Relaxed structures: In3PAsSb

A uniaxial stress strained In3PAsSb along [100]. Positive strain is tensile. Indices refer to the conventional cell of the ordered crystal (Cm). The atoms and the rest of the lattice relaxed, so that the only stress is the imposed one.

In3PAsSb (Cm), -1.5% uniaxial strain along [100], relaxed in r2SCAN (VASP):
{"group": "Cm", "cell": {"a": 14.291, "b": 4.382, "c": 6.2, "beta": 114.89}, "sites": [["As", "2a", 0.1696, 0, 0.9192], ["In", "2a", 0.1781, 0.5, 0.686], ["In", "2a", 0.325, 0, 0.3463], ["In", "2a", 0.4951, 0.5, 0.9687], ["P", "2a", 0.3318, 0.5, 0.5786], ["Sb", "2a", 0.0003, 0.5, 0.2513]]}

In3PAsSb (Cm), -1.5% uniaxial strain along [100], relaxed in PBEsol (GPAW):
{"group": "Cm", "cell": {"a": 14.195, "b": 4.35, "c": 6.161, "beta": 114.89}, "sites": [["As", "2a", 0.1695, 0, 0.9193], ["In", "2a", 0.1781, 0.5, 0.6856], ["In", "2a", 0.3252, 0, 0.3465], ["In", "2a", 0.4949, 0.5, 0.9687], ["P", "2a", 0.3319, 0.5, 0.5782], ["Sb", "2a", 0.0004, 0.5, 0.2517]]}

In3PAsSb (Cm), +1.5% uniaxial strain along [100], relaxed in r2SCAN (VASP):
{"group": "Cm", "cell": {"a": 14.58, "b": 4.366, "c": 6.167, "beta": 114.27}, "sites": [["As", "2a", 0.1682, 0, 0.4174], ["In", "2a", 0.1792, 0.5, 0.6743], ["In", "2a", 0.3257, 0, 0.3066], ["In", "2a", 0.4965, 0.5, 0.0248], ["P", "2a", 0.3313, 0.5, 0.0819], ["Sb", "2a", 0.4991, 0, 0.7451]]}

In3PAsSb (Cm), +1.5% uniaxial strain along [100], relaxed in PBEsol (GPAW):
{"group": "Cm", "cell": {"a": 14.479, "b": 4.334, "c": 6.124, "beta": 114.26}, "sites": [["As", "2a", 0.168, 0, 0.4171], ["In", "2a", 0.1792, 0.5, 0.6748], ["In", "2a", 0.3259, 0, 0.3068], ["In", "2a", 0.4964, 0.5, 0.0244], ["P", "2a", 0.3313, 0.5, 0.0822], ["Sb", "2a", 0.4991, 0, 0.7447]]}

In3PAsSb (Cm), +3% uniaxial strain along [100], relaxed in r2SCAN (VASP):
{"group": "Cm", "cell": {"a": 14.657, "b": 4.358, "c": 6.153, "beta": 113.34}, "sites": [["As", "2a", 0.1677, 0, 0.4162], ["In", "2a", 0.1796, 0.5, 0.6761], ["In", "2a", 0.3259, 0, 0.3077], ["In", "2a", 0.497, 0.5, 0.0263], ["P", "2a", 0.3311, 0.5, 0.0804], ["Sb", "2a", 0.4987, 0, 0.7432]]}

In3PAsSb (Cm), +3% uniaxial strain along [100], relaxed in PBEsol (GPAW):
{"group": "Cm", "cell": {"a": 14.552, "b": 4.327, "c": 6.105, "beta": 113.29}, "sites": [["As", "2a", 0.1674, 0, 0.4159], ["In", "2a", 0.1796, 0.5, 0.6767], ["In", "2a", 0.3261, 0, 0.3081], ["In", "2a", 0.497, 0.5, 0.0259], ["P", "2a", 0.3312, 0.5, 0.0807], ["Sb", "2a", 0.4987, 0, 0.7427]]}

In3PAsSb (Cm), +3% uniaxial strain along [100], other dimensions held, relaxed in r2SCAN (VASP):
{"group": "Cm", "cell": {"a": 14.69, "b": 4.374, "c": 6.217, "beta": 113.74}, "sites": [["As", "2a", 0.1679, 0, 0.4167], ["In", "2a", 0.1794, 0.5, 0.6754], ["In", "2a", 0.3259, 0, 0.3074], ["In", "2a", 0.4969, 0.5, 0.0257], ["P", "2a", 0.3311, 0.5, 0.0806], ["Sb", "2a", 0.4988, 0, 0.7442]]}

In3PAsSb (Cm), +3% uniaxial strain along [100], other dimensions held, relaxed in PBEsol (GPAW):
{"group": "Cm", "cell": {"a": 14.591, "b": 4.342, "c": 6.177, "beta": 113.75}, "sites": [["As", "2a", 0.1677, 0, 0.4164], ["In", "2a", 0.1794, 0.5, 0.676], ["In", "2a", 0.3261, 0, 0.3077], ["In", "2a", 0.4968, 0.5, 0.0252], ["P", "2a", 0.3312, 0.5, 0.0809], ["Sb", "2a", 0.4988, 0, 0.7438]]}
